Monoclinic Pt6Li3Pd from first principles

Pt6Li3Pd was modelled from Pt3Pd2 (R-3m; itself made from Pt by substitution) by replacing 75% of the Pd by Li in an ordered pattern.

How was it computed?
VASP relaxed the cell in PBEsol, with PBE PAW potentials (Li_sv, Pd, Pt), a 520 eV cutoff, Gaussian smearing of 0.1 eV. That geometry also served for LAK (VASP). A copy was also relaxed with the machine-learned potential PET-OMat-S.

Computing times, on virtual CPUs of a shared server
Method | k-points | One run
PBEsol (VASP) | 11×7×3 | 3.8 min on 2 CPUs
LAK (VASP) | 11×7×3 | 6.4 min on 4 CPUs
PET-OMat-S | n/a | under 1 s on 1 CPU
One run is the wall time to compute the 10-atom cell from scratch, at fixed geometry with those k-points, plus any analysis of its bands, orbitals and charges, which differs between methods.

The density of states is a broadened average over interpolated bands, and can be 20% or more from the value at the Fermi level itself.

Where are the atoms?
The crystal is monoclinic (Pm). Its primitive cell in fractional coordinates:
a, b, c = 2.704, 4.663, 11.301 Å; α, β, γ = 98.32°, 90°, 90°
Li 0.5 0.1005 0.8028
Li 0 0.5989 0.8004
Li 0.5 0.9043 0.1988
Pd 0 0.4066 0.1954
Pt 0 0.1988 0.6066
Pt 0.5 0.7015 0.6166
Pt 0 0.9978 0.9965
Pt 0.5 0.5032 0.994
Pt 0 0.7936 0.3947
Pt 0.5 0.2947 0.3942

What does the calculation predict?
Property | PBEsol | PET-OMat-S | LAK
Formation energy (eV/atom) | −0.351 | −0.401 | n/a
Volume per atom (Å³) | 14.10 | 14.63 | n/a
Bulk modulus (GPa) | n/a | 149 | n/a
Density of states within 0.4 eV of E_F (states/eV per atom) | 0.70 | n/a | 0.63

It has no band gap in PBEsol, and the states at the Fermi level are mainly Pt d.

What is known of its stability?
At 0 K, PET-OMat-S finds no imaginary vibration in a supercell of 80 atoms. Its PBEsol energy of mixing from Pt3Pd2 and Pt3Li2 in the R-3m structure is −10 meV/atom.